Relaxed structures: Sr3HfTi2O9

In Sr3HfTi2O9, every Ti atom was replaced by Zr or Sn. Each began in the structure of Sr3HfTi2O9, and the atoms and the lattice relaxed within its symmetry.

Sr3HfZr2O9 (P4/mmm), held on the lattice of Sr3HfTi2O9, relaxed in PBE (VASP):
{"group": "P4/mmm", "cell": {"a": 4.025, "c": 11.976}, "sites": [["Hf", "1d", 0.5, 0.5, 0.5], ["O", "1c", 0.5, 0.5, 0], ["O", "2e", 0, 0.5, 0.5], ["O", "2h", 0.5, 0.5, 0.3344], ["O", "4i", 0, 0.5, 0.167], ["Sr", "1a", 0, 0, 0], ["Sr", "2g", 0, 0, 0.3341], ["Zr", "2h", 0.5, 0.5, 0.1672]]}
